Crystal record: BaGaPO (P3m1)

The starting structure is a calculated one from the Open Quantum Materials Database.

Method
r2SCAN: meta-GGA DFT (VASP), gave the structure
G0W0@r2SCAN: many-body GW (VASP), at the r2SCAN geometry

Computing times, on virtual CPUs of a shared Intel Xeon server
Method | k-points | One run
r2SCAN (VASP) | 9×9×5 | not given
SCAN (GPAW) | 9×9×5 | 2.7 min on 2 CPUs
mBEEF (VASP) | 9×9×5 | not given
B1WC (VASP) | 5×5×3 | not given
HSE06 (VASP) | 5×5×3 | not given
G0W0@r2SCAN (VASP) | 4×4×3 | not given
evGW@r2SCAN (VASP) | 4×4×2 | not given
RPA@r2SCAN (VASP) | n/a | not given
One run is the wall time to compute the 4-atom cell from scratch, at fixed geometry with those k-points, plus any analysis of its bands, orbitals and charges, which differs between methods. The RPA's time for a cell covers about twenty starts of its program, on the primitive cell and several k-meshes, which count as one run.

The G0W0@r2SCAN gap is rough, as its basis and k-mesh aren't fully converged. The formation energy's elemental references include orthorhombic P. A mobility here is the drift mobility that phonons alone allow, with no impurities, defects or alloy disorder; a Hall mobility can be 0.6 to 2 times that. It is from the Boltzmann equation at the r2SCAN geometry, with bands fitted to a separate HSE06 run and spin–orbit coupling added. The phonons and couplings are PBEsol's, as the program for them takes no meta-GGA. The phonons are adjusted to match the speeds of sound and zone-centre vibrations of r2SCAN (VASP), and PBEsol's permittivity is lowered by a rule tuned to measured ones. In tests with r2SCAN the mobility was 0.7 to 1.2 times the highest measured one for the purest crystals (Si, Ge, GaAs and InP). Across 33 crystals this ratio was typically 1.3, as it was with PBEsol, and between 0.8 and 5 in four cases out of five. A change of under about 10% can be numerical. For electrons, two kinds of valley lie so close in energy that HSE06's usual error could change the mobility greatly.

Structure
The crystal is trigonal (P3m1). Its primitive cell in POSCAR format:
BaGaPO
1.0
4.0277 0 0
-2.0138 3.4881 0
0 0 6.2021
O P Ga Ba
1 1 1 1
Direct
0.3333 0.6667 0.1638
0.6667 0.3333 0.592
0.3333 0.6667 0.4655
0 0 0.0024

Stability
At 0 K, r2SCAN finds no imaginary vibration at the zone centre. The RPA's numerical error is about 5 meV per atom in a crystal with a clear gap and 15 in one without, or at times three times that, so it doesn't resolve smaller differences. In RPA@r2SCAN (VASP), at the r2SCAN geometry, this crystal's formation energy from the elements is −1.715 eV/atom.

Properties
Property | Method and value
Band gap (eV) | r2SCAN gives 2.00, G0W0@r2SCAN gives 2.66
Formation energy (eV/atom) | r2SCAN gives −1.725
Volume per atom (Å³) | r2SCAN gives 21.78
Electron mobility at 300 K (mean over directions), in cm²/(V s) | r2SCAN gives 104

In r2SCAN the valence edge is mainly P p. evGW@r2SCAN tends to overestimate gaps. The self-consistent evGW@r2SCAN in the program VASP gives a band gap of 2.90 eV.